Relaxed structures: Cl3F

In Cl3F, every Cl atom was replaced by Br or I. Each began in the structure of Cl3F, and the atoms and the lattice relaxed within its symmetry.

Cl3F (Cmc21), relaxed in HSE06+D3 (VASP):
{"group": "Cmc2_1", "cell": {"a": 7.131, "b": 8.464, "c": 7.589}, "sites": [["Cl", "4a", 0, 0.0476, 0.0004], ["Cl", "4a", 0, 0.273, 0.9368], ["Cl", "4a", 0, 0.314, 0.5871], ["F", "4a", 0, 0.3571, 0.3753]]}

Cl3F (Cmc21), relaxed in rev-vdW-DF2 (VASP):
{"group": "Cmc2_1", "cell": {"a": 6.542, "b": 7.88, "c": 7.179}, "sites": [["Cl", "4a", 0, 0.0256, 0.0092], ["Cl", "4a", 0, 0.2765, 0.9349], ["Cl", "4a", 0, 0.3126, 0.5973], ["F", "4a", 0, 0.3625, 0.358]]}

Cl3F (Cmc21), relaxed in r2SCAN+D3(BJ) (VASP):
{"group": "Cmc2_1", "cell": {"a": 6.579, "b": 7.91, "c": 7.266}, "sites": [["Cl", "4a", 0, 0.0352, 0.0049], ["Cl", "4a", 0, 0.2798, 0.9346], ["Cl", "4a", 0, 0.3153, 0.5955], ["F", "4a", 0, 0.3601, 0.3644]]}

Cl3F (Cmc21), relaxed in LDA (SIESTA):
{"group": "Cmc2_1", "cell": {"a": 6.102, "b": 7.484, "c": 6.78}, "sites": [["Cl", "4a", 0, 0.0078, 0.0177], ["Cl", "4a", 0, 0.2806, 0.9406], ["Cl", "4a", 0, 0.3154, 0.6006], ["F", "4a", 0, 0.3675, 0.3406]]}

Br3F (Cmc21), relaxed in rev-vdW-DF2 (VASP):
{"group": "Cmc2_1", "cell": {"a": 6.96, "b": 8.398, "c": 7.427}, "sites": [["Br", "4a", 0, 0.0056, 0.5174], ["Br", "4a", 0, 0.2797, 0.9435], ["Br", "4a", 0, 0.3169, 0.5973], ["F", "4a", 0, 0.3689, 0.3413]]}

Br3F (Cmc21), relaxed in r2SCAN+D3(BJ) (VASP):
{"group": "Cmc2_1", "cell": {"a": 7.008, "b": 8.345, "c": 7.497}, "sites": [["Br", "4a", 0, 0.0022, 0.5145], ["Br", "4a", 0, 0.2784, 0.9396], ["Br", "4a", 0, 0.318, 0.5964], ["F", "4a", 0, 0.3683, 0.3489]]}

Br3F (Cmc21), relaxed in LDA (SIESTA):
{"group": "Cmc2_1", "cell": {"a": 6.592, "b": 8.11, "c": 7.06}, "sites": [["Br", "4a", 0, 0.0094, 0.5235], ["Br", "4a", 0, 0.2893, 0.9545], ["Br", "4a", 0, 0.3218, 0.5983], ["F", "4a", 0, 0.371, 0.3232]]}

I3F (Cmc21), unstable to distortion according to a learned potential, relaxed in rev-vdW-DF2 (VASP):
{"group": "Cmc2_1", "cell": {"a": 7.618, "b": 9.328, "c": 7.974}, "sites": [["F", "4a", 0, 0.3732, 0.3348], ["I", "4a", 0, 0.0203, 0.5168], ["I", "4a", 0, 0.2851, 0.9558], ["I", "4a", 0, 0.3306, 0.5921]]}

I3F (Cmc21), unstable to distortion according to a learned potential, relaxed in r2SCAN+D3(BJ) (VASP):
{"group": "Cmc2_1", "cell": {"a": 7.709, "b": 9.318, "c": 8.042}, "sites": [["F", "4a", 0, 0.3808, 0.3448], ["I", "4a", 0, 0.0266, 0.5112], ["I", "4a", 0, 0.2769, 0.9508], ["I", "4a", 0, 0.3343, 0.5927]]}

I3F (Cmc21), unstable to distortion according to a learned potential, relaxed in LDA (SIESTA):
{"group": "Cmc2_1", "cell": {"a": 7.332, "b": 9.123, "c": 7.598}, "sites": [["F", "4a", 0, 0.3818, 0.3166], ["I", "4a", 0, 0.0246, 0.5184], ["I", "4a", 0, 0.2917, 0.9703], ["I", "4a", 0, 0.3372, 0.5942]]}
